Relaxed structures: LiPt2

In LiPt2, every Li atom was replaced by Na, Ca or La. Each began in the structure of LiPt2, and the atoms and the lattice relaxed within its symmetry.

LaPt2 (Fd-3m), relaxed in PBE (GPAW):
{"group": "Fd-3m", "origin": 2, "cell": {"a": 7.866}, "sites": [["La", "8b", 0.125, 0.125, 0.625], ["Pt", "16c", 0, 0, 0]]}
